Crystal record: Zr6AlAs2 (P-62m)

The starting structure is a calculated one from the Alexandria database (agm002196661).

How was it computed?
Our DFT code relaxed the cell in r2SCAN, with our DFT code's soft PAW datasets, plane waves to 500 eV, Gaussian smearing of 0.1 eV. A copy was also relaxed with the hybrid HSE06 (our DFT code), PBEsol (our DFT code) and the machine-learned potential PET-OMat-S.

Computing times, on virtual CPUs of a shared AMD EPYC server
Method | k-points | One run
r2SCAN (our DFT code) | 5×5×9 | 56 s on 1 CPU
PBEsol (our DFT code) | 5×5×9 | 31 s on 1 CPU
LAK (VASP) | 5×5×9 | not given
MS-B86bl (VASP) | 5×5×9 | not given
HSE06 (our DFT code) | 5×5×9 | 72 s on 6 CPUs
HISS (our DFT code) | 5×5×9 | 78 s on 6 CPUs
PET-OMat-S | n/a | under 1 s on 1 CPU
One run is the wall time to compute the 9-atom cell from scratch, at fixed geometry with those k-points, plus any analysis of its bands, orbitals and charges, which differs between methods.

HSE06 tends to make a metal's bands too wide and its moments too large, so a GGA is often nearer to measurement. The density of states is a broadened average over interpolated bands, and can be 20% or more from the value at the Fermi level itself.

What does the calculation predict?
Property | r2SCAN | HSE06 | PBEsol | PET-OMat-S
Formation energy (eV/atom) | −0.840 | −0.870 | −0.774 | −0.711
Volume per atom (Å³) | 20.38 | 20.17 | 19.76 | 20.44
Bulk modulus (GPa) | 124 | n/a | 127 | 113
Density of states within 0.4 eV of E_F (states/eV per atom) | 0.45 | 0.30 | 0.57 | n/a
Shear modulus (GPa) | 68 | n/a | 67 | 51
Debye temperature from elasticity (K) | 389 | n/a | 386 | 341

It has no band gap in r2SCAN, and the states at the Fermi level are mainly Zr d. It has none in HSE06 or HISS either.

What is known of its stability?
At 0 K, PBEsol finds no imaginary vibration at the zone centre.

Where are the atoms?
The crystal is hexagonal (P-62m). Its primitive cell in extended XYZ format, in Å:
9
Lattice="7.3704 0 0 -3.6852 6.383 0 0 0 3.8989" pbc="T T T"
Al 0 0 0
As 3.685 2.128 1.949
As 0 4.255 1.949
Zr -2.173 3.763 0
Zr 4.345 0 0
Zr 1.513 2.62 0
Zr -0.935 1.619 1.949
Zr 1.87 0 1.949
Zr 2.75 4.764 1.949